Computed properties of In10N2As5PSb2 (Pm)

In10N2As5PSb2 was derived from In5NAs3Sb (R3m; itself made from InAs by substitution) by replacing 16.7% of the As by P in an ordered pattern.

How was it computed?
VASP relaxed the cell in PBEsol, with PBE PAW potentials (N, P, As, In_d, Sb), a 520 eV cutoff, Gaussian smearing of 0.1 eV. That geometry also served for the hybrid HSE06 (VASP).

Computing times, on virtual CPUs of a shared Intel Xeon server
Method | k-points | One run
PBEsol (VASP) | 7×4×2 | 3.3 min on 12 CPUs
r2SCAN (VASP) | 7×4×2 | 7.6 min on 12 CPUs
HSE06 (VASP) | 8×4×2 | 3.7 h on 16 CPUs
One run is the wall time to compute the 20-atom cell from scratch, at fixed geometry with those k-points, plus any analysis of its bands, orbitals and charges, which differs between methods. HSE06 (VASP) takes its exact exchange from every second k-point along each axis.

A machine-learned potential finds that this structure, once disturbed, distorts and gains at least 24 meV per atom. The formation energy's elemental references include orthorhombic P. HSE06 tends to make a metal's bands too wide and its moments too large, so a GGA is often nearer to measurement. The density of states is a broadened average over interpolated bands, and can be 20% or more from the value at the Fermi level itself.

Where are the atoms?
The crystal is monoclinic (Pm). Its primitive cell in POSCAR format:
In10N2As5PSb2
1.0
-2.0869 -3.6146 0
-6.2905 3.6318 0.004
2.105 -1.2153 -17.3793
N P As In Sb
2 1 5 10 2
Direct
0 0.9978 0.9995
0.5 0.5008 0.9982
0.5 0.8912 0.1756
0 0.3925 0.1762
0 0.2042 0.6135
0.5 0.7044 0.6108
0.5 0.1064 0.819
0 0.6069 0.8173
0.5 0.8423 0.0261
0 0.3427 0.0236
0 0.7483 0.2249
0.5 0.2341 0.2265
0 0.1537 0.4646
0.5 0.6536 0.4613
0.5 0.0547 0.6691
0 0.5568 0.6675
0 0.9574 0.8754
0.5 0.4594 0.8741
0 0.7988 0.3878
0.5 0.2942 0.3894

What is known of its stability?
At 0 K, the machine-learned potential PET-OMAD-S finds no imaginary vibration in a supercell of 40 atoms. In PBEsol it is unstable against its elements.

What does the calculation predict?
Method | Formation energy (eV/atom) | Volume per atom (Å³) | Density of states within 0.4 eV of E_F (states/eV per atom)
PBEsol | 0.028 | 26.34 | 0.11
HSE06 | n/a | n/a | 0.06

It has no band gap in PBEsol. It has none in HSE06 either.